GeMoS4 (Imma)

This crystal was modelled from SnMoS4 (Imma; itself made from SnS2 by substitution) by replacing Sn by Ge.

We optimised the atoms and lattice with plane-wave PBEsol in VASP, keeping the symmetry. For comparison we relaxed it with the machine-learned potential PET-MAD-S 1.6.

Computing times, on virtual CPUs of a shared server
Method | k-points | One run
PBEsol (VASP) | 7×7×7 | 3.4 min on 4 CPUs
PET-MAD-S 1.6 | n/a | under 1 s on 1 CPU
One run is the wall time to compute the 12-atom cell from scratch, at fixed geometry with those k-points, plus any analysis of its bands, orbitals and charges, which differs between methods.

A machine-learned potential finds that this structure, once disturbed, distorts and gains at least 25 meV per atom. The density of states is a broadened average over interpolated bands, and can be 20% or more from the value at the Fermi level itself. The formation energy's elemental references include the S8 molecule.

data_GeMoS4
_symmetry_space_group_name_H-M 'Imma'
_symmetry_Int_Tables_number 74
_cell_length_a 6.476
_cell_length_b 7.023
_cell_length_c 10.229
_cell_angle_alpha 90
_cell_angle_beta 90
_cell_angle_gamma 90
loop_
_atom_site_label
_atom_site_fract_x
_atom_site_fract_y
_atom_site_fract_z
S1 0.2346 0.75 0.0192
S2 0 0.0028 0.2614
Mo1 0.25 0.25 0.75
Ge1 0 0 0.5

Formation energy (eV/atom): PBEsol gives −0.436, PET-MAD-S 1.6 gives −0.513
Volume per atom (Å³): PBEsol gives 19.38, PET-MAD-S 1.6 gives 19.97
Bulk modulus (GPa): PET-MAD-S 1.6 gives 54
Density of states within 0.4 eV of E_F (states/eV per atom): PBEsol gives 0.45

It has no band gap in PBEsol, and the states at the Fermi level are mainly Mo d and S p.

At 0 K, PET-MAD-S 1.6 finds it unstable, with imaginary vibration at the zone centre (down to 81i cm⁻¹).